Relaxed structures: LuScCu2O2Te2

In LuScCu2O2Te2, every Lu atom was replaced by In or La. Each began in the structure of LuScCu2O2Te2, and the atoms and the lattice relaxed within its symmetry.

LuScCu2O2Te2 (P4mm), relaxed in r2SCAN (our DFT code):
{"group": "P4mm", "cell": {"a": 3.853, "c": 9.375}, "sites": [["Cu", "2c", 0, 0.5, 0.3782], ["Lu", "1a", 0, 0, 0.9859], ["O", "2c", 0, 0.5, 0.8706], ["Sc", "1b", 0.5, 0.5, 0.7735], ["Te", "1a", 0, 0, 0.5705], ["Te", "1b", 0.5, 0.5, 0.1824]]}

LuScCu2O2Te2 (P4mm), relaxed in PBEsol (our DFT code):
{"group": "P4mm", "cell": {"a": 3.818, "c": 9.26}, "sites": [["Cu", "2c", 0, 0.5, 0.3782], ["Lu", "1a", 0, 0, 0.9876], ["O", "2c", 0, 0.5, 0.8702], ["Sc", "1b", 0.5, 0.5, 0.7717], ["Te", "1a", 0, 0, 0.5722], ["Te", "1b", 0.5, 0.5, 0.1817]]}

LuScCu2O2Te2 (P4mm), relaxed in BLYP+U (VASP):
{"group": "P4mm", "cell": {"a": 3.949, "c": 9.721}, "sites": [["Cu", "2c", 0, 0.5, 0.3788], ["Lu", "1a", 0, 0, 0.9827], ["O", "2c", 0, 0.5, 0.8703], ["Sc", "1b", 0.5, 0.5, 0.7778], ["Te", "1a", 0, 0, 0.5703], ["Te", "1b", 0.5, 0.5, 0.1811]]}

LuScCu2O2Te2 (P4mm), relaxed in optPBE-vdW (VASP):
{"group": "P4mm", "cell": {"a": 3.885, "c": 9.525}, "sites": [["Cu", "2c", 0, 0.5, 0.3786], ["Lu", "1a", 0, 0, 0.9857], ["O", "2c", 0, 0.5, 0.8702], ["Sc", "1b", 0.5, 0.5, 0.7733], ["Te", "1a", 0, 0, 0.5737], ["Te", "1b", 0.5, 0.5, 0.1797]]}

InScCu2O2Te2 (P4mm), relaxed in PBEsol (our DFT code):
{"group": "P4mm", "cell": {"a": 3.824, "c": 9.479}, "sites": [["Cu", "2c", 0, 0.5, 0.3789], ["In", "1a", 0, 0, 0.991], ["O", "2c", 0, 0.5, 0.8637], ["Sc", "1b", 0.5, 0.5, 0.7809], ["Te", "1a", 0, 0, 0.5629], ["Te", "1b", 0.5, 0.5, 0.1899]]}

InScCu2O2Te2 (P4mm), relaxed in BLYP+U (VASP):
{"group": "P4mm", "cell": {"a": 3.98, "c": 10.135}, "sites": [["Cu", "2c", 0, 0.5, 0.3761], ["In", "1a", 0, 0, 0.9892], ["O", "2c", 0, 0.5, 0.8636], ["Sc", "1b", 0.5, 0.5, 0.7964], ["Te", "1a", 0, 0, 0.5519], ["Te", "1b", 0.5, 0.5, 0.1931]]}

InScCu2O2Te2 (P4mm), relaxed in HSE06 (our DFT code):
{"group": "P4mm", "cell": {"a": 3.853, "c": 9.504}, "sites": [["Cu", "2c", 0, 0.5, 0.377], ["In", "1a", 0, 0, 0.9904], ["O", "2c", 0, 0.5, 0.8679], ["Sc", "1b", 0.5, 0.5, 0.7846], ["Te", "1a", 0, 0, 0.5635], ["Te", "1b", 0.5, 0.5, 0.1816]]}

LaScCu2O2Te2 (P4mm), unstable to distortion according to a learned potential, relaxed in r2SCAN (our DFT code):
{"group": "P4mm", "cell": {"a": 3.984, "c": 9.437}, "sites": [["Cu", "2c", 0, 0.5, 0.3813], ["La", "1a", 0, 0, 0.9983], ["O", "2c", 0, 0.5, 0.859], ["Sc", "1b", 0.5, 0.5, 0.7718], ["Te", "1a", 0, 0, 0.5632], ["Te", "1b", 0.5, 0.5, 0.1962]]}

LaScCu2O2Te2 (P4mm), unstable to distortion according to a learned potential, relaxed in BLYP+U (VASP):
{"group": "P4mm", "cell": {"a": 4.076, "c": 9.812}, "sites": [["Cu", "2c", 0, 0.5, 0.3824], ["La", "1a", 0, 0, 0.9934], ["O", "2c", 0, 0.5, 0.86], ["Sc", "1b", 0.5, 0.5, 0.7768], ["Te", "1a", 0, 0, 0.5626], ["Te", "1b", 0.5, 0.5, 0.1925]]}

LaScCu2O2Te2 (P4mm), unstable to distortion according to a learned potential, relaxed in optPBE-vdW (VASP):
{"group": "P4mm", "cell": {"a": 4.013, "c": 9.556}, "sites": [["Cu", "2c", 0, 0.5, 0.3816], ["La", "1a", 0, 0, 0.9971], ["O", "2c", 0, 0.5, 0.8593], ["Sc", "1b", 0.5, 0.5, 0.7716], ["Te", "1a", 0, 0, 0.567], ["Te", "1b", 0.5, 0.5, 0.1925]]}

LaScCu2O2Te2 (P4mm), held on the lattice of LuScCu2O2Te2, relaxed in r2SCAN (our DFT code):
{"group": "P4mm", "cell": {"a": 3.853, "c": 9.37}, "sites": [["Cu", "2c", 0, 0.5, 0.3832], ["La", "1a", 0, 0, 0.0002], ["O", "2c", 0, 0.5, 0.8568], ["Sc", "1b", 0.5, 0.5, 0.7631], ["Te", "1a", 0, 0, 0.5697], ["Te", "1b", 0.5, 0.5, 0.1969]]}

LaScCu2O2Te2 (P4mm), held on the lattice of LuScCu2O2Te2, relaxed in PBEsol (our DFT code):
{"group": "P4mm", "cell": {"a": 3.819, "c": 9.251}, "sites": [["Cu", "2c", 0, 0.5, 0.3829], ["La", "1a", 0, 0, 0.0016], ["O", "2c", 0, 0.5, 0.8568], ["Sc", "1b", 0.5, 0.5, 0.7618], ["Te", "1a", 0, 0, 0.5718], ["Te", "1b", 0.5, 0.5, 0.1955]]}

LaScCu2O2Te2 (P4mm), held on the lattice of LuScCu2O2Te2, relaxed in BLYP+U (VASP):
{"group": "P4mm", "cell": {"a": 3.95, "c": 9.714}, "sites": [["Cu", "2c", 0, 0.5, 0.3835], ["La", "1a", 0, 0, 0.9959], ["O", "2c", 0, 0.5, 0.858], ["Sc", "1b", 0.5, 0.5, 0.768], ["Te", "1a", 0, 0, 0.5689], ["Te", "1b", 0.5, 0.5, 0.1942]]}

LaScCu2O2Te2 (P4mm), held on the lattice of LuScCu2O2Te2, relaxed in HSE06 (our DFT code):
{"group": "P4mm", "cell": {"a": 3.864, "c": 9.388}, "sites": [["Cu", "2c", 0, 0.5, 0.3831], ["La", "1a", 0, 0, 0.9988], ["O", "2c", 0, 0.5, 0.8574], ["Sc", "1b", 0.5, 0.5, 0.7651], ["Te", "1a", 0, 0, 0.5706], ["Te", "1b", 0.5, 0.5, 0.1945]]}
